Relaxed structures: Pd3In

One point defect at a time was put into Pd3In: Pd vacancy; In-on-Pd antisite. The perfect cell has 24 atoms. Its lattice was held, and the atoms relaxed.

A neutral Pd vacancy in Pd3In (P63/mmc), 24-atom cell, relaxed in r2SCAN:
23
Lattice="2.8453 -4.9281 -4.5669 -5.6905 0 -4.5669 2.8453 4.9281 -4.5669" pbc="T T T"
Pd 1.412 -0.829 -10.254
Pd 0.004 1.621 -10.266
Pd -1.41 -0.835 -10.247
Pd -1.431 -4.085 -7.983
In -2.82 -1.643 -7.994
In 2.82 -1.643 -7.991
Pd -1.409 0.792 -7.986
Pd 1.409 0.792 -7.998
Pd 4.278 0.815 -7.986
Pd -2.85 3.289 -7.979
In 0 3.295 -7.992
In 0.002 -3.255 -5.751
Pd 2.845 -3.293 -5.709
Pd -4.272 -0.807 -5.706
Pd -1.412 -0.829 -5.731
Pd 1.41 -0.835 -5.738
Pd -0.004 1.621 -5.718
In 2.845 1.643 -5.709
In -2.847 1.673 -5.666
Pd 1.427 4.121 -5.712
Pd 0.005 -1.639 -3.438
Pd -1.414 0.844 -3.434
Pd 1.412 0.815 -3.432

A neutral Pd vacancy in Pd3In (P63/mmc), 24-atom cell, relaxed in PBEsol:
23
Lattice="2.8233 -4.8901 -4.5378 -5.6466 0 -4.5378 2.8233 4.8901 -4.5378" pbc="T T T"
Pd -1.396 -0.819 -10.186
Pd 1.398 -0.815 -10.191
Pd 0.003 1.606 -10.201
Pd -1.431 -4.068 -7.934
In -2.789 -1.631 -7.942
In 2.789 -1.631 -7.94
Pd -1.392 0.784 -7.933
Pd 1.392 0.784 -7.949
Pd 4.248 0.805 -7.939
Pd -2.833 3.264 -7.926
In 0 3.267 -7.941
Pd 2.823 -3.268 -5.672
In 0.003 -3.226 -5.724
Pd -4.245 -0.798 -5.671
Pd -1.398 -0.815 -5.691
Pd 1.396 -0.819 -5.696
Pd -0.003 1.606 -5.681
In 2.823 1.632 -5.672
Pd 1.422 4.092 -5.673
In -2.826 1.664 -5.621
Pd 0.01 -1.626 -3.418
Pd -1.393 0.822 -3.411
Pd 1.398 0.805 -3.406

A neutral In-on-Pd antisite in Pd3In (P63/mmc), 24-atom cell, relaxed in r2SCAN:
24
Lattice="2.8453 -4.9281 -4.5669 -5.6905 0 -4.5669 2.8453 4.9281 -4.5669" pbc="T T T"
Pd 1.419 -0.858 -10.254
Pd 0.003 1.604 -10.256
Pd -1.416 -0.862 -10.239
Pd -1.401 -3.997 -7.976
In -3.006 -1.656 -7.978
In 3.006 -1.656 -8.007
In 0 -1.485 -7.992
Pd -1.437 0.827 -8.01
Pd 1.437 0.827 -7.974
Pd 4.304 0.801 -7.959
Pd -2.792 3.324 -7.988
In 0 3.311 -7.992
In -2.858 1.555 -5.803
Pd 2.845 -3.312 -5.709
Pd -1.419 -0.858 -5.73
Pd 1.416 -0.862 -5.745
Pd -4.289 -0.816 -5.689
Pd -0.003 1.604 -5.729
In 2.845 1.642 -5.709
Pd 1.443 4.112 -5.728
In 0.013 -3.373 -5.614
Pd 1.387 0.801 -3.459
Pd -0.053 -1.605 -3.43
Pd -1.445 0.931 -3.442

A neutral In-on-Pd antisite in Pd3In (P63/mmc), 24-atom cell, relaxed in PBEsol:
24
Lattice="2.8233 -4.8901 -4.5378 -5.6466 0 -4.5378 2.8233 4.8901 -4.5378" pbc="T T T"
Pd -1.404 -0.848 -10.179
Pd 1.408 -0.848 -10.193
Pd 0.004 1.587 -10.192
In 2.973 -1.64 -7.955
Pd -1.422 0.821 -7.959
Pd -1.396 -3.981 -7.927
In -2.973 -1.64 -7.928
In 0 -1.484 -7.941
Pd 1.422 0.821 -7.924
Pd 4.274 0.796 -7.911
Pd -2.774 3.302 -7.937
In 0 3.283 -7.941
In -2.835 1.549 -5.763
Pd 2.823 -3.288 -5.672
Pd -4.259 -0.808 -5.655
Pd -1.408 -0.848 -5.69
Pd 1.404 -0.848 -5.703
Pd -0.004 1.587 -5.69
In 2.823 1.631 -5.672
Pd 1.436 4.082 -5.69
In 0.012 -3.341 -5.581
Pd -0.049 -1.588 -3.407
Pd 1.373 0.796 -3.434
Pd -1.428 0.909 -3.417
